Relaxed structures: Li3Cl2Br

In Li3Cl2Br, a fraction x of the Li atoms was replaced by Na. Every composition used one cell of 12 atoms with 6 of these sites, and the atoms and the lattice relaxed.

Li3Cl2Br (Immm), relaxed in PBEsol (VASP):
{"group": "Immm", "cell": {"a": 3.662, "b": 5.197, "c": 10.995}, "sites": [["Br", "2d", 0, 0.5, 0], ["Cl", "4j", 0, 0.5, 0.3328], ["Li", "2a", 0, 0, 0], ["Li", "4i", 0, 0, 0.3224]]}

Li3Cl2Br (Immm), relaxed in LDA (SIESTA):
{"group": "Immm", "cell": {"a": 3.618, "b": 5.13, "c": 10.852}, "sites": [["Br", "2d", 0, 0.5, 0], ["Cl", "4j", 0, 0.5, 0.3331], ["Li", "2a", 0, 0, 0], ["Li", "4i", 0, 0, 0.3228]]}

NaLi5Cl4Br2 (C2/m), relaxed in LDA (SIESTA):
{"group": "C2/m", "cell": {"a": 6.401, "b": 11.059, "c": 6.392, "beta": 110.1}, "sites": [["Br", "4i", 0.2404, 0.5, 0.2606], ["Cl", "8j", 0.2425, 0.3266, 0.7459], ["Li", "2d", 0, 0.5, 0.5], ["Li", "4g", 0, 0.3225, 0], ["Li", "4h", 0, 0.1761, 0.5], ["Na", "2a", 0, 0, 0]]}

Na3Li3Cl4Br2 (C2/m), relaxed in LDA (SIESTA):
{"group": "C2/m", "cell": {"a": 6.581, "b": 11.432, "c": 6.544, "beta": 108.84}, "sites": [["Br", "4i", 0.2244, 0.5, 0.2503], ["Cl", "8j", 0.245, 0.3319, 0.7636], ["Li", "2d", 0, 0.5, 0.5], ["Li", "4g", 0, 0.3212, 0], ["Na", "2a", 0, 0, 0], ["Na", "4h", 0, 0.173, 0.5]]}

Na5LiCl4Br2 (C2), relaxed in LDA (SIESTA):
{"group": "C2", "cell": {"a": 6.782, "b": 11.71, "c": 6.777, "beta": 109.85}, "sites": [["Br", "4c", 0.2421, 0.0055, 0.7438], ["Cl", "4c", 0.2397, 0.3279, 0.7413], ["Cl", "4c", 0.2404, 0.1658, 0.2583], ["Li", "2b", 0, 0.1777, 0.5], ["Na", "2a", 0, 0.3266, 0], ["Na", "2a", 0, 0.6751, 0], ["Na", "2a", 0, 0.9984, 0], ["Na", "2b", 0, 0.5002, 0.5], ["Na", "2b", 0, 0.8237, 0.5]]}

Na3Cl2Br (C2/m), relaxed in PBEsol (VASP):
{"group": "C2/m", "cell": {"a": 7.008, "b": 12.127, "c": 4.036, "beta": 125.16}, "sites": [["Br", "2d", 0, 0.5, 0.5], ["Cl", "4h", 0, 0.1661, 0.5], ["Na", "2a", 0, 0, 0], ["Na", "4g", 0, 0.3245, 0]]}

Na3Cl2Br (started in C2/m), relaxed in LDA (SIESTA):
{"group": "Immm", "cell": {"a": 3.952, "b": 5.606, "c": 11.864}, "sites": [["Br", "2d", 0, 0.5, 0], ["Cl", "4j", 0, 0.5, 0.3343], ["Na", "2a", 0, 0, 0], ["Na", "4i", 0, 0, 0.3245]]}
